Relaxed structures: AlAg

One point defect at a time was put into AlAg: Ag vacancy (next to 8 Ag and 4 Al); Ag-on-Al antisite (next to 12 Al); Al vacancy (next to 4 Ag and 8 Al). The perfect cell has 24 atoms. Its lattice was held, and the atoms relaxed.

AlAg (P4/mmm), relaxed in r2SCAN (VASP):
{"group": "P4/mmm", "cell": {"a": 2.84, "c": 12.297}, "sites": [["Ag", "1b", 0, 0, 0.5], ["Ag", "2h", 0.5, 0.5, 0.3242], ["Al", "1c", 0.5, 0.5, 0], ["Al", "2g", 0, 0, 0.1656]]}

A neutral Ag vacancy (next to 8 Ag and 4 Al) in AlAg (P4/mmm), 24-atom cell, relaxed in r2SCAN (VASP):
{"group": "I4mm", "cell": {"a": 5.68, "c": 24.593}, "sites": [["Ag", "2a", 0, 0, 0.1698], ["Ag", "2a", 0, 0, 0.4951], ["Ag", "2a", 0, 0, 0.6729], ["Ag", "4b", 0, 0.5, 0.1691], ["Ag", "4b", 0, 0.5, 0.4951], ["Ag", "8c", 0.2488, 0.2488, 0.0814], ["Al", "2a", 0, 0, 0.3363], ["Al", "2a", 0, 0, 0.8339], ["Al", "4b", 0, 0.5, 0.3336], ["Al", "8c", 0.2467, 0.2467, 0.918], ["Al", "8c", 0.2482, 0.2482, 0.2508]]}

A neutral Ag vacancy (next to 8 Ag and 4 Al) in AlAg (P4/mmm), 24-atom cell, relaxed in PBE (VASP):
{"group": "I4mm", "cell": {"a": 5.741, "c": 24.865}, "sites": [["Ag", "2a", 0, 0, 0.1697], ["Ag", "2a", 0, 0, 0.4951], ["Ag", "2a", 0, 0, 0.6731], ["Ag", "4b", 0, 0.5, 0.1691], ["Ag", "4b", 0, 0.5, 0.4951], ["Ag", "8c", 0.249, 0.249, 0.0815], ["Al", "2a", 0, 0, 0.3368], ["Al", "2a", 0, 0, 0.8335], ["Al", "4b", 0, 0.5, 0.3334], ["Al", "8c", 0.2459, 0.2459, 0.9185], ["Al", "8c", 0.2479, 0.2479, 0.2503]]}

A neutral Ag-on-Al antisite (next to 12 Al) in AlAg (P4/mmm), 24-atom cell, relaxed in r2SCAN (VASP):
{"group": "I4/mmm", "cell": {"a": 5.68, "c": 24.593}, "sites": [["Ag", "2a", 0, 0, 0], ["Ag", "4e", 0, 0, 0.1611], ["Ag", "4e", 0, 0, 0.3373], ["Ag", "8f", 0.25, 0.25, 0.25], ["Ag", "8g", 0, 0.5, 0.162], ["Al", "2b", 0, 0, 0.5], ["Al", "4c", 0, 0.5, 0], ["Al", "16m", 0.2475, 0.2475, 0.4178]]}

A neutral Ag-on-Al antisite (next to 12 Al) in AlAg (P4/mmm), 24-atom cell, relaxed in PBE (VASP):
{"group": "I4/mmm", "cell": {"a": 5.741, "c": 24.865}, "sites": [["Ag", "2a", 0, 0, 0], ["Ag", "4e", 0, 0, 0.1615], ["Ag", "4e", 0, 0, 0.337], ["Ag", "8f", 0.25, 0.25, 0.25], ["Ag", "8g", 0, 0.5, 0.1621], ["Al", "2b", 0, 0, 0.5], ["Al", "4c", 0, 0.5, 0], ["Al", "16m", 0.2474, 0.2474, 0.4173]]}

A neutral Al vacancy (next to 4 Ag and 8 Al) in AlAg (P4/mmm), 24-atom cell, relaxed in r2SCAN (VASP):
{"group": "I4mm", "cell": {"a": 5.68, "c": 24.593}, "sites": [["Ag", "2a", 0, 0, 0.3355], ["Ag", "2a", 0, 0, 0.8333], ["Ag", "4b", 0, 0.5, 0.3342], ["Ag", "8c", 0.2483, 0.2483, 0.4229], ["Ag", "8c", 0.2494, 0.2494, 0.2454], ["Al", "2a", 0, 0, 0.1643], ["Al", "2a", 0, 0, 0.6647], ["Al", "2a", 0, 0, 0.9999], ["Al", "4b", 0, 0.5, 0.0008], ["Al", "4b", 0, 0.5, 0.1652], ["Al", "8c", 0.25, 0.25, 0.5822]]}

A neutral Al vacancy (next to 4 Ag and 8 Al) in AlAg (P4/mmm), 24-atom cell, relaxed in PBE (VASP):
{"group": "I4mm", "cell": {"a": 5.741, "c": 24.865}, "sites": [["Ag", "2a", 0, 0, 0.3356], ["Ag", "2a", 0, 0, 0.8333], ["Ag", "4b", 0, 0.5, 0.3342], ["Ag", "8c", 0.2483, 0.2483, 0.4231], ["Ag", "8c", 0.2493, 0.2493, 0.2454], ["Al", "2a", 0, 0, 0.1642], ["Al", "2a", 0, 0, 0.665], ["Al", "2a", 0, 0, 0.9998], ["Al", "4b", 0, 0.5, 0.0005], ["Al", "4b", 0, 0.5, 0.1653], ["Al", "8c", 0.2494, 0.2494, 0.582]]}
